Magnetic moments of Nb2V2GaC3 (P63/mmc)

The starting structure is that of Nb4AlC3 (P63/mmc), with the Nb on one of its sites replaced by V, and Al replaced by Ga.

VASP relaxed the atoms and the lattice in PBE, with PBE PAW potentials (C, V_pv, Ga_d, Nb_pv), a 520 eV cutoff, Gaussian smearing of 0.1 eV and 10×10×1 k-points along the computed cell's own vectors. The spins are collinear and spin–orbit coupling is left out, so no moment has an orbital part. An atom's moment is the part within a sphere round it, so the atoms' moments needn't add up to the cell's.

Computing times, on virtual CPUs of a shared Intel Xeon server
Method | k-points | Work | Runs | Total CPU time
PBE (VASP) | 10×10×1 | 1 cell of 16 atoms, relaxed | 5 | 46 min
A total includes any relaxation, mostly from another method's geometry, and further runs for band edges, spin states, other properties or references, whose cells and meshes can differ.

The PBE formation energy is against the pure elements, each relaxed by the same method, and has no fitted corrections. In a test on known compounds, such values lay typically 0.05 eV per atom from measured enthalpies, and over 0.18 in one case of ten. It doesn't show whether the crystal is stable against other compounds.

The crystal is hexagonal, P63/mmc (No. 194), with a = 3.041 Å, c = 23.564 Å. These and the sites are of the conventional cell, and the computed one has 16 atoms.

Element | Site | Position | Spin moment in PBE (μB)
C | 4f | 2/3, 1/3, 0.1008 | 0.00
C | 2a | 0, 0, 0 | 0.00
V | 4f | 1/3, 2/3, 0.0517 | 0.00
Ga | 2c | 1/3, 2/3, 1/4 | 0.00
Nb | 4e | 0, 0, 0.1538 | 0.00

Net spin moment of the 16-atom cell: PBE gives 0.00 μB
Formation energy: PBE gives −0.452 eV/atom
Volume: PBE gives 11.79 Å³ per atom

In PBE the state given has no atom with a moment of 0.1 μB or more, and no gap or one of under 0.1 eV. Its spins started with sizes of 2.5 μB on V. The crystal was first relaxed from a start with parallel spins, and two other patterns of signs were then tried at that geometry. Both ended with much the same moments as the first. An order that wasn't tried may lie lower. The relaxation kept the symmetry of the atoms and their starting spins. Any distortions of under 0.02 Å were then averaged out.